B8AsP3Sb4 (C2)

B8AsP3Sb4 was modelled from Al2AsSb (I-42d) by replacing 75% of the As by P in an ordered pattern, then replacing Al by B.

The geometry is from r2SCAN (VASP, 520 eV cutoff) under symmetry constraints. Single-point runs followed with the hybrid HSE06 (VASP). Values from PBEsol (VASP) follow a separate relaxation.

Computing times, on virtual CPUs of a shared Intel Xeon server
Method | k-points | One run
r2SCAN (VASP) | 4×4×3 | 4.6 min on 1 CPU
PBEsol (VASP) | 4×4×3 | 2.1 min on 1 CPU
LAK (VASP) | 4×4×3 | 5.7 min on 1 CPU
HSE06 (VASP) | 2×2×2 | 2.1 min on 4 CPUs
PBE0-1/3 (VASP) | 2×2×2 | 2.4 min on 4 CPUs
One run is the wall time to compute the 16-atom cell from scratch, at fixed geometry with those k-points, plus any analysis of its bands, orbitals and charges, which differs between methods.

Spin-orbit coupling is left out of the properties listed below, though the crystal holds Sb. The formation energy's elemental references include orthorhombic P.

The crystal is monoclinic (C2). Its primitive cell in POSCAR format:
B8AsP3Sb4
1.0
-2.4664 2.4664 4.8718
2.4664 -2.4664 4.8718
4.9353 4.9354 0
B P As Sb
8 3 1 4
Direct
0.346 0.3968 0.235
0.8497 0.9002 0.7247
0.8976 0.3495 0.4755
0.3964 0.8638 0.9739
0.9002 0.8497 0.2753
0.3968 0.346 0.765
0.8638 0.3964 0.0261
0.3495 0.8976 0.5245
0.0008 0.4991 0.2532
0.4991 0.0008 0.7468
0.9997 0.9997 0.5
0.5002 0.5002 0
0.4995 0.0005 0.2516
0.0005 0.4995 0.7484
0.0003 0.0003 0
0.4998 0.4998 0.5

Method | Band gap (eV) | Formation energy (eV/atom) | Volume per atom (Å³) | Harmonic-mean electron mass (m_e)
r2SCAN | 1.06 | 0.024 | 14.83 | 0.284
HSE06 | 1.52 | n/a | n/a | n/a
PBEsol | 0.80 | 0.069 | 14.67 | 0.284

In r2SCAN the gap is indirect. PBE0-1/3 typically makes a semiconductor's gap 1.1 eV too wide. The hybrid PBE0-1/3 in the program VASP disagrees on the band gap, giving 2.64 eV.

At 0 K, the machine-learned potential PET-OMAD-S finds no imaginary vibration at the zone centre. In r2SCAN it is unstable against its elements.